Relaxed structures: Li2LaAlO4

In Li2LaAlO4, every Al atom was replaced by Ga or In. Each began in the structure of Li2LaAlO4, and the atoms and the lattice relaxed within its symmetry.

Li2LaAlO4 (I-42m), relaxed in GAM (VASP):
{"group": "I-42m", "cell": {"a": 5.217, "c": 6.933}, "sites": [["Al", "2b", 0, 0, 0.5], ["La", "2a", 0, 0, 0], ["Li", "4d", 0, 0.5, 0.25], ["O", "8i", 0.201, 0.201, 0.3572]]}

Li2LaAlO4 (I-42m), relaxed in HSEsol (our DFT code):
{"group": "I-42m", "cell": {"a": 5.161, "c": 6.552}, "sites": [["Al", "2b", 0, 0, 0.5], ["La", "2a", 0, 0, 0], ["Li", "4d", 0, 0.5, 0.25], ["O", "8i", 0.1992, 0.1992, 0.3474]]}

Li2LaGaO4 (I-42m), relaxed in PBEsol (our DFT code):
{"group": "I-42m", "cell": {"a": 5.252, "c": 6.606}, "sites": [["Ga", "2b", 0, 0, 0.5], ["La", "2a", 0, 0, 0], ["Li", "4d", 0, 0.5, 0.25], ["O", "8i", 0.2075, 0.2075, 0.3421]]}

Li2LaGaO4 (I-42m), relaxed in GAM (VASP):
{"group": "I-42m", "cell": {"a": 5.292, "c": 7.042}, "sites": [["Ga", "2b", 0, 0, 0.5], ["La", "2a", 0, 0, 0], ["Li", "4d", 0, 0.5, 0.25], ["O", "8i", 0.2107, 0.2107, 0.3523]]}

Li2LaGaO4 (I-42m), relaxed in r2SCAN+D3(BJ)-ATM (our DFT code):
{"group": "I-42m", "cell": {"a": 5.251, "c": 6.644}, "sites": [["Ga", "2b", 0, 0, 0.5], ["La", "2a", 0, 0, 0], ["Li", "4d", 0, 0.5, 0.25], ["O", "8i", 0.2061, 0.2061, 0.6574]]}

Li2LaGaO4 (I-42m), relaxed in HSEsol (our DFT code):
{"group": "I-42m", "cell": {"a": 5.221, "c": 6.577}, "sites": [["Ga", "2b", 0, 0, 0.5], ["La", "2a", 0, 0, 0], ["Li", "4d", 0, 0.5, 0.25], ["O", "8i", 0.2061, 0.2061, 0.6579]]}

Li2LaGaO4 (I-42m), relaxed in HSE06 (VASP):
{"group": "I-42m", "cell": {"a": 5.247, "c": 6.701}, "sites": [["Ga", "2b", 0, 0, 0.5], ["La", "2a", 0, 0, 0], ["Li", "4d", 0, 0.5, 0.25], ["O", "8i", 0.2072, 0.2072, 0.6552]]}

Li2LaInO4 (I-42m), relaxed in PBEsol (our DFT code):
{"group": "I-42m", "cell": {"a": 5.387, "c": 6.797}, "sites": [["In", "2b", 0, 0, 0.5], ["La", "2a", 0, 0, 0], ["Li", "4d", 0, 0.5, 0.25], ["O", "8i", 0.2267, 0.2267, 0.6676]]}

Li2LaInO4 (I-42m), relaxed in GAM (VASP):
{"group": "I-42m", "cell": {"a": 5.444, "c": 7.297}, "sites": [["In", "2b", 0, 0, 0.5], ["La", "2a", 0, 0, 0], ["Li", "4d", 0, 0.5, 0.25], ["O", "8i", 0.2296, 0.2296, 0.3461]]}

Li2LaInO4 (I-42m), relaxed in r2SCAN+D3(BJ)-ATM (our DFT code):
{"group": "I-42m", "cell": {"a": 5.394, "c": 6.81}, "sites": [["In", "2b", 0, 0, 0.5], ["La", "2a", 0, 0, 0], ["Li", "4d", 0, 0.5, 0.25], ["O", "8i", 0.2252, 0.2252, 0.3319]]}

Li2LaInO4 (I-42m), relaxed in HSEsol (our DFT code):
{"group": "I-42m", "cell": {"a": 5.356, "c": 6.755}, "sites": [["In", "2b", 0, 0, 0.5], ["La", "2a", 0, 0, 0], ["Li", "4d", 0, 0.5, 0.25], ["O", "8i", 0.225, 0.225, 0.6677]]}

Li2LaInO4 (I-42m), relaxed in HSE06 (VASP):
{"group": "I-42m", "cell": {"a": 5.385, "c": 6.914}, "sites": [["In", "2b", 0, 0, 0.5], ["La", "2a", 0, 0, 0], ["Li", "4d", 0, 0.5, 0.25], ["O", "8i", 0.2266, 0.2266, 0.3366]]}

Li2LaGaO4 (I-42m), held on the lattice of Li2LaAlO4, relaxed in r2SCAN (our DFT code):
{"group": "I-42m", "cell": {"a": 5.196, "c": 6.658}, "sites": [["Ga", "2b", 0, 0, 0.5], ["La", "2a", 0, 0, 0], ["Li", "4d", 0, 0.5, 0.25], ["O", "8i", 0.2066, 0.2066, 0.3421]]}

Li2LaGaO4 (I-42m), held on the lattice of Li2LaAlO4, relaxed in PBEsol (our DFT code):
{"group": "I-42m", "cell": {"a": 5.187, "c": 6.588}, "sites": [["Ga", "2b", 0, 0, 0.5], ["La", "2a", 0, 0, 0], ["Li", "4d", 0, 0.5, 0.25], ["O", "8i", 0.2079, 0.2079, 0.6593]]}

Li2LaGaO4 (I-42m), held on the lattice of Li2LaAlO4, relaxed in GAM (VASP):
{"group": "I-42m", "cell": {"a": 5.215, "c": 6.944}, "sites": [["Ga", "2b", 0, 0, 0.5], ["La", "2a", 0, 0, 0], ["Li", "4d", 0, 0.5, 0.25], ["O", "8i", 0.2104, 0.2104, 0.3487]]}

Li2LaGaO4 (I-42m), held on the lattice of Li2LaAlO4, relaxed in r2SCAN+D3(BJ)-ATM (our DFT code):
{"group": "I-42m", "cell": {"a": 5.184, "c": 6.626}, "sites": [["Ga", "2b", 0, 0, 0.5], ["La", "2a", 0, 0, 0], ["Li", "4d", 0, 0.5, 0.25], ["O", "8i", 0.2065, 0.2065, 0.6587]]}

Li2LaGaO4 (I-42m), held on the lattice of Li2LaAlO4, relaxed in HSEsol (our DFT code):
{"group": "I-42m", "cell": {"a": 5.16, "c": 6.552}, "sites": [["Ga", "2b", 0, 0, 0.5], ["La", "2a", 0, 0, 0], ["Li", "4d", 0, 0.5, 0.25], ["O", "8i", 0.2065, 0.2065, 0.3407]]}

Li2LaGaO4 (I-42m), held on the lattice of Li2LaAlO4, relaxed in HSE06 (VASP):
{"group": "I-42m", "cell": {"a": 5.184, "c": 6.649}, "sites": [["Ga", "2b", 0, 0, 0.5], ["La", "2a", 0, 0, 0], ["Li", "4d", 0, 0.5, 0.25], ["O", "8i", 0.2074, 0.2074, 0.6573]]}
